Relaxed structures: SrScSb

Films of SrScSb with (100) faces were cut to different thicknesses. Each has the bulk's composition, and bare surfaces. Indices refer to the conventional cell of the ordered crystal (P4/nmm). The in-plane lattice was held at the bulk's, and all atoms relaxed.

SrScSb (P4/nmm), relaxed in r2SCAN:
{"group": "P4/nmm", "origin": 2, "cell": {"a": 4.572, "c": 8.65}, "sites": [["Sb", "2c", 0.25, 0.25, 0.236], ["Sc", "2a", 0.25, 0.75, 0], ["Sr", "2c", 0.25, 0.25, 0.6565]]}

The (100) surface of SrScSb (P4/nmm), 4.5 Å film, relaxed in r2SCAN:
6
Lattice="4.572 0 0 0 8.6507 0 0 0 15.2625" pbc="T T F"
Sr 2.286 3.115 6.265
Sc 0 8.361 6.563
Sb 2.286 6.569 6.868
Sb 0 2.082 8.394
Sc 2.286 0.29 8.699
Sr 0 5.535 8.998

The (100) surface of SrScSb (P4/nmm), 4.5 Å film, relaxed in PBEsol:
6
Lattice="4.5248 0 0 0 8.5301 0 0 0 15.2625" pbc="T T F"
Sr 2.262 3.057 6.29
Sc 0 8.269 6.551
Sb 2.262 6.497 6.842
Sb 0 2.033 8.421
Sc 2.262 0.261 8.711
Sr 0 5.473 8.973

The (100) surface of SrScSb (P4/nmm), 6.8 Å film, relaxed in r2SCAN:
9
Lattice="4.572 0 0 0 8.6507 0 0 0 17.5249" pbc="T T F"
Sr 2.286 3.051 6.319
Sb 2.286 6.708 6.495
Sc 0 8.479 6.527
Sc 2.286 0.066 8.762
Sb 0 2.03 8.762
Sr 0 5.651 8.762
Sb 2.286 6.708 11.03
Sc 0 8.479 10.998
Sr 2.286 3.051 11.206

The (100) surface of SrScSb (P4/nmm), 6.8 Å film, relaxed in PBEsol:
9
Lattice="4.5248 0 0 0 8.5301 0 0 0 17.5249" pbc="T T F"
Sr 2.262 3.006 6.376
Sb 2.262 6.616 6.514
Sc 0 8.368 6.569
Sc 2.262 0.064 8.762
Sb 0 2.002 8.762
Sr 0 5.561 8.762
Sb 2.262 6.616 11.011
Sc 0 8.368 10.956
Sr 2.262 3.006 11.149

The (100) surface of SrScSb (P4/nmm), 9.0 Å film, relaxed in r2SCAN:
12
Lattice="4.572 0 0 0 8.6507 0 0 0 19.7874" pbc="T T F"
Sr 2.286 3.015 6.247
Sc 0 8.413 6.541
Sb 2.286 6.629 6.561
Sb 0 2.015 8.614
Sc 2.286 0.007 8.809
Sr 0 5.637 8.803
Sr 2.286 3.014 10.984
Sc 0 8.643 10.978
Sb 2.286 6.636 11.174
Sc 2.286 0.238 13.246
Sb 0 2.022 13.226
Sr 0 5.635 13.54

The (100) surface of SrScSb (P4/nmm), 9.0 Å film, relaxed in PBEsol:
12
Lattice="4.5248 0 0 0 8.5301 0 0 0 19.7874" pbc="T T F"
Sr 2.262 2.976 6.314
Sb 2.262 6.542 6.588
Sc 0 8.301 6.589
Sb 0 1.979 8.631
Sc 2.262 0.014 8.824
Sr 0 5.548 8.818
Sr 2.262 2.983 10.97
Sc 0 8.516 10.963
Sb 2.262 6.551 11.156
Sc 2.262 0.229 13.198
Sb 0 1.988 13.2
Sr 0 5.555 13.473

The (100) surface of SrScSb (P4/nmm), 11.3 Å film, relaxed in r2SCAN:
15
Lattice="4.572 0 0 0 8.6507 0 0 0 22.0498" pbc="T T F"
Sr 2.286 3.04 6.232
Sb 2.286 6.721 6.497
Sc 0 8.49 6.52
Sb 0 2.037 8.653
Sr 0 5.655 8.704
Sc 2.286 0.028 8.821
Sc 0 0.011 11.025
Sr 2.286 2.984 11.025
Sb 2.286 6.584 11.025
Sc 2.286 0.028 13.229
Sr 0 5.655 13.346
Sb 0 2.037 13.397
Sc 0 8.49 15.529
Sb 2.286 6.721 15.553
Sr 2.286 3.04 15.817

The (100) surface of SrScSb (P4/nmm), 11.3 Å film, relaxed in PBEsol:
15
Lattice="4.5248 0 0 0 8.5301 0 0 0 22.0498" pbc="T T F"
Sr 2.262 2.996 6.317
Sb 2.262 6.636 6.536
Sc 0 8.381 6.577
Sb 0 1.996 8.685
Sr 0 5.564 8.729
Sc 2.262 0.03 8.849
Sc 0 0 11.025
Sr 2.262 2.958 11.025
Sb 2.262 6.501 11.025
Sc 2.262 0.03 13.201
Sr 0 5.564 13.321
Sb 0 1.996 13.365
Sb 2.262 6.636 15.514
Sc 0 8.381 15.473
Sr 2.262 2.996 15.732
